Relaxed structures: Cd2Al3CrS8

One point defect at a time was put into Cd2Al3CrS8: S vacancy (next to 3 Al and 1 Cd); N interstitial. The perfect cell has 28 atoms. Its lattice was held, and the atoms relaxed.

Cd2Al3CrS8 (R-3m), spin-polarized, relaxed in r2SCAN:
{"group": "R-3m", "cell": {"a": 7.264, "c": 17.9}, "sites": [["Al", "9e", 0, 0.5, 0], ["Cd", "6c", 0, 0, 0.1258], ["Cr", "3b", 0, 0, 0.5], ["S", "6c", 0, 0, 0.2644], ["S", "18h", 0.0387, 0.5194, 0.2551]]}

A neutral S vacancy (next to 3 Al and 1 Cd) in Cd2Al3CrS8 (R-3m), 28-atom cell, spin-polarized, relaxed in r2SCAN:
27
Lattice="3.6322 -3.6322 -5.1367 0 7.2643 0 10.9542 3.6322 5.1775" pbc="T T T"
S 3.5 -2.045 -4.108
S 3.5 2.045 -4.108
Cr 5.407 3.632 -3.882
Cd 3.602 0 -2.59
S 5.664 3.632 -1.468
S 1.634 3.632 -1.413
S 8.883 3.632 -1.423
S 1.454 0 -1.216
S 8.952 0 -1.181
Al 7.315 1.791 -1.231
Al 7.315 5.473 -1.231
S 5.645 0 -1.145
Cd 10.895 3.632 -0.001
Cd 3.732 3.632 0.071
S 7.274 1.679 1.194
S 7.274 5.586 1.194
Cr 8.99 7.264 1.22
Al 5.524 7.264 1.303
S 3.61 1.578 1.437
S 10.887 1.595 1.434
S 3.61 5.686 1.437
S 10.887 5.669 1.434
Al 12.677 7.264 1.379
Cd 8.176 3.632 3.213
S 9.292 7.264 3.69
Al 10.946 5.533 3.827
Al 10.946 8.995 3.827

A neutral S vacancy (next to 3 Al and 1 Cd) in Cd2Al3CrS8 (R-3m), 28-atom cell, spin-polarized, relaxed in PBE:
27
Lattice="3.6528 -3.6528 -5.1659 0 7.3057 0 11.0104 3.6528 5.2026" pbc="T T T"
S 3.527 -2.068 -4.134
S 3.527 2.068 -4.134
Cr 5.434 3.653 -3.906
Cd 3.614 0 -2.61
S 5.696 3.653 -1.491
S 1.645 3.653 -1.42
S 8.926 3.653 -1.437
S 1.459 0 -1.209
S 5.67 0 -1.156
S 8.994 0 -1.175
Al 7.352 1.798 -1.239
Al 7.352 5.508 -1.239
Cd 10.952 3.653 -0.004
Cd 3.76 3.653 0.076
S 7.319 1.675 1.194
S 7.319 5.631 1.194
Cr 9.029 7.306 1.218
Al 5.553 7.306 1.304
S 3.62 1.577 1.445
S 10.931 1.595 1.436
S 3.62 5.729 1.445
S 10.931 5.711 1.436
Al 12.74 7.306 1.389
Cd 8.259 3.653 3.257
S 9.337 7.306 3.691
Al 11.005 5.571 3.843
Al 11.005 9.04 3.843

A neutral N interstitial in Cd2Al3CrS8 (R-3m), 28-atom cell, spin-polarized, relaxed in r2SCAN:
29
Lattice="3.6322 -3.6322 -5.1367 0 7.2643 0 10.9542 3.6322 5.1775" pbc="T T T"
S 3.586 -2.045 -3.85
S 3.586 2.045 -3.85
Cr 5.409 3.632 -3.763
Cd 3.535 0 -2.448
S 8.775 0 -1.657
S 8.918 3.632 -1.417
Al 7.203 1.854 -1.298
S 1.55 3.632 -1.26
S 5.636 3.632 -1.333
Al 7.203 5.41 -1.298
S 5.613 0 -1.097
S 1.544 0 -0.99
N 9.732 0 -0.316
Cd 3.588 3.632 0.09
Cd 10.874 3.632 0.152
S 7.392 1.553 1.077
S 7.392 5.712 1.077
Al 5.498 7.264 1.309
Cr 9.243 7.264 1.387
S 3.62 1.567 1.456
S 3.62 5.697 1.456
Al 12.707 7.264 1.499
S 10.969 1.666 1.703
S 10.969 5.599 1.703
Cd 7.547 3.632 2.429
S 9.3 7.264 3.915
Al 10.885 5.447 4.07
Al 10.885 9.082 4.07
S 9.273 3.632 4.192

A neutral N interstitial in Cd2Al3CrS8 (R-3m), 28-atom cell, spin-polarized, relaxed in PBE:
29
Lattice="3.6528 -3.6528 -5.1659 0 7.3057 0 11.0104 3.6528 5.2026" pbc="T T T"
S 3.607 -2.069 -3.864
S 3.607 2.069 -3.864
Cr 5.437 3.653 -3.786
Cd 3.552 0 -2.455
S 8.842 0 -1.684
S 5.672 3.653 -1.356
S 8.972 3.653 -1.434
Al 7.255 1.868 -1.32
S 1.549 3.653 -1.256
Al 7.255 5.438 -1.32
S 5.661 0 -1.113
S 1.542 0 -0.983
N 9.738 0 -0.282
Cd 3.612 3.653 0.085
Cd 10.941 3.653 0.161
S 7.451 1.544 1.07
S 7.451 5.762 1.07
Al 5.531 7.306 1.306
Cr 9.297 7.306 1.375
S 3.634 1.565 1.455
S 3.634 5.741 1.455
Al 12.763 7.306 1.52
S 11.012 1.67 1.726
S 11.012 5.636 1.726
Cd 7.605 3.653 2.399
S 9.344 7.306 3.928
Al 10.929 5.478 4.101
Al 10.929 9.133 4.101
S 9.3 3.653 4.224
